Computed properties of YGeS (I4/mmm)

The starting structure is a calculated one from the Alexandria database (agm003610299).

Method
Structure relaxed by r2SCAN in our DFT code. Relaxed separately: PBEsol (our DFT code) and the machine-learned potential PET-OMat-S.

Computing times, on virtual CPUs of a shared AMD EPYC server
Method | k-points | One run
r2SCAN (our DFT code) | 9×9×9 | 37 s on 1 CPU
r2SCAN (VASP) | 9×9×9 | not given
PBEsol (our DFT code) | 9×9×9 | 23 s on 1 CPU
HSE06 (our DFT code) | 9×9×9 | 32 s on 8 CPUs
HISS (our DFT code) | 9×9×9 | 36 s on 8 CPUs
PET-OMat-S | n/a | under 1 s on 1 CPU
One run is the wall time to compute the 6-atom cell from scratch, at fixed geometry with those k-points, plus any analysis of its bands, orbitals and charges, which differs between methods.

The formation energy's elemental references include the S8 molecule. The density of states is a broadened average over interpolated bands, and can be 20% or more from the value at the Fermi level itself.

Structure
The crystal is tetragonal (I4/mmm). Its primitive cell in POSCAR format:
YGeS
1.0
0 -3.7681 0
-3.7681 0 0
1.8841 -1.8841 -8.855
S Ge Y
2 2 2
Direct
0.3113 0.6887 0.3774
0.6887 0.3113 0.6226
0.5 0 0
0 0.5 0
0.1489 0.8511 0.7021
0.8511 0.1489 0.2979

Properties
Property | Method and value
Formation energy (eV/atom) | r2SCAN gives −1.538, PBEsol gives −1.438, PET-OMat-S gives −1.359
Volume per atom (Å³) | r2SCAN gives 20.96, PBEsol gives 20.22, PET-OMat-S gives 21.10
Bulk modulus (GPa) | PBEsol gives 87, PET-OMat-S gives 73
Density of states at E_F (states/eV per atom) | r2SCAN gives 0.32, PBEsol gives 0.33
Shear modulus (GPa) | PBEsol gives 55, PET-OMat-S gives 50
Debye temperature from elasticity (K) | PBEsol gives 391, PET-OMat-S gives 374
Highest phonon at Γ (cm⁻¹) | PBEsol gives 294, PET-OMat-S gives 268

It has no band gap in r2SCAN, and the states at the Fermi level are mainly Ge p and Y d. It has none in HSE06 or HISS either.

Stability
At 0 K, PBEsol finds no imaginary vibration at the zone centre.